CoNiCu2Al6 (P3m1)

The starting structure is that of CoCu3Al6 (P3m1), with 1/3 of the Cu replaced by Ni in one ordered arrangement.

How was it computed?
The geometry is from PBEsol (420 eV cutoff) under symmetry constraints. Values from the machine-learned potential PET-OMat-S follow a separate relaxation.

Computing times, on virtual CPUs of a shared Intel Xeon (Granite Rapids) server
Method | k-points | One run
PBEsol | 8×8×3 | 50 s on 1 CPU
r2SCAN | 8×8×3 | 53 s on 1 CPU
PET-OMat-S | n/a | under 1 s on 1 CPU
One run is the wall time to compute the 10-atom cell from scratch, at fixed geometry with those k-points, plus any analysis of its bands, orbitals and charges, which differs between methods.

The density of states is a broadened average over interpolated bands, and can be 20% or more from the value at the Fermi level itself. The properties listed below are for a state with no moment on Co or Ni.

What does the calculation predict?
Formation energy (eV/atom): PBEsol gives −0.431, PET-OMat-S gives −0.416
Volume per atom (Å³): PBEsol gives 13.89, PET-OMat-S gives 14.24
Bulk modulus (GPa): PBEsol gives 132, PET-OMat-S gives 119
Density of states at E_F (states/eV per atom): PBEsol gives 0.23
Shear modulus (GPa): PBEsol gives 88, PET-OMat-S gives 77
Highest phonon at Γ (cm⁻¹): PBEsol gives 377, PET-OMat-S gives 364

It has no band gap in PBEsol. The force field EAM disagrees on the shear modulus, giving 13 GPa.

What is known of its stability?
At 0 K, PBEsol finds no imaginary vibration at the zone centre.

Where are the atoms?
data_CoNiCu2Al6
_symmetry_space_group_name_H-M 'P3m1'
_symmetry_Int_Tables_number 156
_cell_length_a 4.041
_cell_length_b 4.041
_cell_length_c 9.821
_cell_angle_alpha 90
_cell_angle_beta 90
_cell_angle_gamma 120
loop_
_atom_site_label
_atom_site_fract_x
_atom_site_fract_y
_atom_site_fract_z
Al1 0 0 0.184
Al2 0 0 0.6727
Al3 0.3333 0.6667 0.3219
Al4 0.3333 0.6667 0.8262
Al5 0.6667 0.3333 0.0198
Al6 0.6667 0.3333 0.4727
Co1 0 0 0.4298
Ni1 0.3333 0.6667 0.0712
Cu1 0 0 0.9275
Cu2 0.3333 0.6667 0.5743